Relaxed structures: Ge10Sn3SiC2

A uniaxial stress strained Ge10Sn3SiC2 along [010]. Positive strain is tensile. Indices refer to the conventional cell of the ordered crystal (Cm). The atoms and the rest of the lattice relaxed, so that the only stress is the imposed one.

Ge10Sn3SiC2 (Cm), +1.2% uniaxial strain along [010], relaxed in r2SCAN (VASP):
{"group": "Cm", "cell": {"a": 13.568, "b": 7.928, "c": 7.878, "beta": 125.11}, "sites": [["C", "2a", 0.2411, 0, 0.2408], ["C", "2a", 0.2496, 0.5, 0.7353], ["Ge", "2a", 0.2396, 0, 0.7381], ["Ge", "2a", 0.247, 0.5, 0.2621], ["Ge", "4b", 0.0013, 0.2353, 0.7532], ["Ge", "4b", 0.0111, 0.2496, 0.2607], ["Ge", "4b", 0.1363, 0.2734, 0.6353], ["Ge", "4b", 0.1373, 0.2232, 0.1359], ["Si", "2a", 0.3589, 0.5, 0.6375], ["Sn", "2a", 0.3636, 0, 0.133], ["Sn", "2a", 0.364, 0.5, 0.092], ["Sn", "2a", 0.3644, 0, 0.591]]}

Ge10Sn3SiC2 (Cm), +1.2% uniaxial strain along [010], relaxed in PBEsol (GPAW):
{"group": "Cm", "cell": {"a": 13.554, "b": 7.902, "c": 7.87, "beta": 125.1}, "sites": [["C", "2a", 0.2419, 0, 0.241], ["C", "2a", 0.2492, 0.5, 0.7368], ["Ge", "2a", 0.2386, 0, 0.7361], ["Ge", "2a", 0.2471, 0.5, 0.2628], ["Ge", "4b", 0.0009, 0.2346, 0.7526], ["Ge", "4b", 0.0115, 0.2498, 0.2609], ["Ge", "4b", 0.1369, 0.2761, 0.6366], ["Ge", "4b", 0.1382, 0.2222, 0.1359], ["Si", "2a", 0.3576, 0.5, 0.6389], ["Sn", "2a", 0.3628, 0, 0.1318], ["Sn", "2a", 0.3636, 0.5, 0.0914], ["Sn", "2a", 0.364, 0, 0.5893]]}

Ge10Sn3SiC2 (Cm), +2.4% uniaxial strain along [010], relaxed in r2SCAN (VASP):
{"group": "Cm", "cell": {"a": 13.524, "b": 8.022, "c": 7.872, "beta": 125.23}, "sites": [["C", "2a", 0.2418, 0, 0.2416], ["C", "2a", 0.2499, 0.5, 0.7356], ["Ge", "2a", 0.2382, 0, 0.7364], ["Ge", "2a", 0.2459, 0.5, 0.2609], ["Ge", "4b", 0.0009, 0.235, 0.753], ["Ge", "4b", 0.0105, 0.2497, 0.2599], ["Ge", "4b", 0.1365, 0.2736, 0.6354], ["Ge", "4b", 0.1378, 0.2223, 0.1366], ["Si", "2a", 0.3588, 0.5, 0.6371], ["Sn", "2a", 0.3641, 0, 0.1325], ["Sn", "2a", 0.3646, 0.5, 0.0931], ["Sn", "2a", 0.3653, 0, 0.5929]]}

Ge10Sn3SiC2 (Cm), +2.4% uniaxial strain along [010], relaxed in PBEsol (GPAW):
{"group": "Cm", "cell": {"a": 13.496, "b": 7.996, "c": 7.862, "beta": 125.23}, "sites": [["C", "2a", 0.2426, 0, 0.2417], ["C", "2a", 0.2495, 0.5, 0.7371], ["Ge", "2a", 0.2366, 0, 0.7342], ["Ge", "2a", 0.246, 0.5, 0.2615], ["Ge", "4b", 0.0005, 0.2348, 0.7525], ["Ge", "4b", 0.011, 0.2499, 0.2601], ["Ge", "4b", 0.1372, 0.2766, 0.6368], ["Ge", "4b", 0.139, 0.2213, 0.1366], ["Si", "2a", 0.3577, 0.5, 0.6385], ["Sn", "2a", 0.3635, 0, 0.1313], ["Sn", "2a", 0.3643, 0.5, 0.0926], ["Sn", "2a", 0.3645, 0, 0.5911]]}

Ge10Sn3SiC2 (Cm), +3.6% uniaxial strain along [010], relaxed in r2SCAN (VASP):
{"group": "Cm", "cell": {"a": 13.474, "b": 8.116, "c": 7.867, "beta": 125.34}, "sites": [["C", "2a", 0.2421, 0, 0.242], ["C", "2a", 0.2503, 0.5, 0.7361], ["Ge", "2a", 0.237, 0, 0.7356], ["Ge", "2a", 0.2448, 0.5, 0.2598], ["Ge", "4b", 0.0005, 0.2352, 0.7524], ["Ge", "4b", 0.01, 0.2495, 0.2593], ["Ge", "4b", 0.1369, 0.2738, 0.6358], ["Ge", "4b", 0.1382, 0.2218, 0.1368], ["Si", "2a", 0.3589, 0.5, 0.6367], ["Sn", "2a", 0.3648, 0, 0.1329], ["Sn", "2a", 0.365, 0.5, 0.094], ["Sn", "2a", 0.3656, 0, 0.594]]}

Ge10Sn3SiC2 (Cm), +3.6% uniaxial strain along [010], relaxed in PBEsol (GPAW):
{"group": "Cm", "cell": {"a": 13.434, "b": 8.089, "c": 7.855, "beta": 125.35}, "sites": [["C", "2a", 0.2433, 0, 0.2424], ["C", "2a", 0.2499, 0.5, 0.7375], ["Ge", "2a", 0.2342, 0, 0.732], ["Ge", "2a", 0.2447, 0.5, 0.2604], ["Ge", "4b", 0.0002, 0.235, 0.7524], ["Ge", "4b", 0.0106, 0.2499, 0.2593], ["Ge", "4b", 0.1375, 0.2774, 0.6371], ["Ge", "4b", 0.1398, 0.2204, 0.1374], ["Si", "2a", 0.358, 0.5, 0.6382], ["Sn", "2a", 0.3639, 0, 0.1305], ["Sn", "2a", 0.3649, 0, 0.5927], ["Sn", "2a", 0.365, 0.5, 0.0938]]}

Ge10Sn3SiC2 (Cm), +3.6% uniaxial strain along [010], other dimensions held, relaxed in r2SCAN (VASP):
{"group": "Cm", "cell": {"a": 13.614, "b": 8.116, "c": 7.884, "beta": 125.0}, "sites": [["C", "2a", 0.242, 0, 0.2418], ["C", "2a", 0.2505, 0.5, 0.7363], ["Ge", "2a", 0.2376, 0, 0.7361], ["Ge", "2a", 0.2454, 0.5, 0.2601], ["Ge", "4b", 0.0004, 0.2353, 0.7525], ["Ge", "4b", 0.0101, 0.2496, 0.2595], ["Ge", "4b", 0.1367, 0.2731, 0.6356], ["Ge", "4b", 0.138, 0.222, 0.1367], ["Si", "2a", 0.3588, 0.5, 0.6369], ["Sn", "2a", 0.3647, 0, 0.1329], ["Sn", "2a", 0.3653, 0.5, 0.094], ["Sn", "2a", 0.3653, 0, 0.5934]]}

Ge10Sn3SiC2 (Cm), +3.6% uniaxial strain along [010], other dimensions held, relaxed in PBEsol (GPAW):
{"group": "Cm", "cell": {"a": 13.611, "b": 8.089, "c": 7.879, "beta": 124.99}, "sites": [["C", "2a", 0.2425, 0, 0.2418], ["C", "2a", 0.2501, 0.5, 0.7374], ["Ge", "2a", 0.2361, 0, 0.734], ["Ge", "2a", 0.2454, 0.5, 0.2606], ["Ge", "4b", 0.0001, 0.235, 0.752], ["Ge", "4b", 0.0106, 0.2499, 0.2596], ["Ge", "4b", 0.1375, 0.2764, 0.637], ["Ge", "4b", 0.1391, 0.2208, 0.1369], ["Si", "2a", 0.3578, 0.5, 0.6383], ["Sn", "2a", 0.3639, 0, 0.1318], ["Sn", "2a", 0.3646, 0, 0.5917], ["Sn", "2a", 0.365, 0.5, 0.0933]]}
